Relaxed structures: Ba4AuAg2

Films of Ba4AuAg2 were cut with (010) or (110) faces. Each has the bulk's composition, and bare surfaces. Indices refer to the conventional cell of the ordered crystal (C2/m). The in-plane lattice was held at the bulk's, and all atoms relaxed.

Ba4AuAg2 (C2/m), relaxed in PBEsol:
{"group": "C2/m", "cell": {"a": 16.919, "b": 4.788, "c": 6.899, "beta": 102.14}, "sites": [["Ag", "4i", 0.2358, 0, 0.3816], ["Au", "2a", 0, 0, 0], ["Ba", "4i", 0.0853, 0.5, 0.2808], ["Ba", "4i", 0.159, 0, 0.8138]]}

The (010) surface of Ba4AuAg2 (C2/m), 12.0 Å film, relaxed in r2SCAN:
35
Lattice="17.192 -0.0804 0 -1.4232 6.9824 0 0 0 22.5802" pbc="T T F"
Ba 5.633 1.149 6.291
Ba 10.136 5.753 6.291
Ba 15.344 1.336 6.572
Ag 12.049 2.441 6.595
Au 7.884 3.451 6.561
Ag 3.72 4.461 6.595
Ba 0.424 5.565 6.572
Au 0 0 8.794
Ag 12.885 0.833 8.814
Ba 2.232 2.409 8.834
Ba 13.537 4.493 8.834
Ag 2.884 6.069 8.814
Ba 9.615 2.071 8.887
Ba 6.154 4.831 8.887
Ba 5.616 1.089 11.29
Ba 15.456 1.269 11.29
Ag 12.195 2.347 11.29
Au 7.884 3.451 11.29
Ag 3.574 4.555 11.29
Ba 0.312 5.633 11.29
Ba 10.153 5.813 11.29
Ba 9.615 2.071 13.693
Ba 2.231 2.409 13.746
Ba 13.537 4.493 13.746
Ba 6.154 4.831 13.694
Au 0 0 13.786
Ag 12.885 0.833 13.766
Ag 2.884 6.069 13.766
Ba 15.344 1.337 16.008
Ag 12.049 2.441 15.985
Au 7.884 3.451 16.019
Ag 3.72 4.461 15.985
Ba 0.424 5.566 16.009
Ba 5.633 1.149 16.289
Ba 10.136 5.753 16.289

The (010) surface of Ba4AuAg2 (C2/m), 12.0 Å film, relaxed in PBEsol:
35
Lattice="16.8756 -0.0027 0 -1.3665 6.7637 0 0 0 22.5802" pbc="T T F"
Ba 5.519 1.13 6.391
Ba 9.99 5.631 6.391
Ba 15.068 1.378 6.647
Au 7.754 3.381 6.624
Ba 0.441 5.383 6.647
Ag 11.821 2.456 6.669
Ag 3.688 4.305 6.669
Au 0 0 8.837
Ag 12.673 0.866 8.864
Ba 9.438 2.034 8.923
Ba 2.221 2.336 8.895
Ba 13.288 4.425 8.895
Ba 6.071 4.728 8.924
Ag 2.836 5.895 8.864
Ba 5.502 1.103 11.29
Ba 15.177 1.317 11.29
Ag 11.956 2.332 11.29
Au 7.755 3.381 11.29
Ag 3.553 4.429 11.29
Ba 0.332 5.444 11.29
Ba 10.007 5.658 11.29
Au 0 0 13.743
Ag 12.673 0.866 13.716
Ba 9.438 2.033 13.657
Ba 2.221 2.336 13.686
Ba 13.288 4.425 13.686
Ba 6.071 4.727 13.657
Ag 2.836 5.895 13.717
Ba 15.068 1.378 15.934
Ag 11.821 2.456 15.911
Ag 3.688 4.305 15.911
Ba 0.441 5.383 15.934
Au 7.755 3.38 15.956
Ba 5.519 1.13 16.189
Ba 9.99 5.631 16.189

The (110) surface of Ba4AuAg2 (C2/m), 13.8 Å film, relaxed in r2SCAN:
21
Lattice="7.1259 0.0125 0 -1.8222 8.7592 0 0 0 26.0164" pbc="T T F"
Ba 3.561 8.07 6.571
Ag 1.757 5.231 7.392
Ba 5.254 3.925 7.461
Au -0.056 1.362 8.341
Ba 0.046 7.56 9.106
Ag 3.497 6.259 9.406
Ba 1.667 3.407 10.253
Ba 5.438 0.676 11.056
Ag 1.9 6.538 11.894
Ba 5.21 5.271 12.25
Au 0.005 2.71 13.008
Ba 1.926 0.163 13.766
Ag 3.414 7.654 14.123
Ba 1.698 4.757 14.961
Ba 5.469 2.026 15.764
Ag 1.817 7.933 16.611
Ba 5.268 6.632 16.91
Au 0.066 4.059 17.676
Ag 5.379 0.202 18.624
Ba 1.881 1.509 18.555
Ba 1.752 6.122 19.446

The (110) surface of Ba4AuAg2 (C2/m), 13.8 Å film, relaxed in PBEsol:
21
Lattice="6.9003 0.0007 0 -1.7788 8.6098 0 0 0 26.0164" pbc="T T F"
Ba 3.399 7.922 6.702
Ag 1.654 5.096 7.498
Ba 5.076 3.846 7.576
Au -0.005 1.344 8.376
Ba 0.008 7.393 9.213
Ag 3.381 6.148 9.48
Ba 1.623 3.334 10.316
Ba 5.258 0.662 11.058
Ag 1.814 6.398 11.927
Ba 5.052 5.181 12.278
Au 0 2.663 13.008
Ba 1.849 0.146 13.739
Ag 3.308 7.539 14.089
Ba 1.643 4.665 14.958
Ba 5.277 1.993 15.7
Ag 1.741 7.789 16.536
Ba 5.114 6.543 16.804
Au 0.005 3.982 17.641
Ba 1.825 1.481 18.441
Ag 5.247 0.231 18.518
Ba 1.724 6.014 19.314
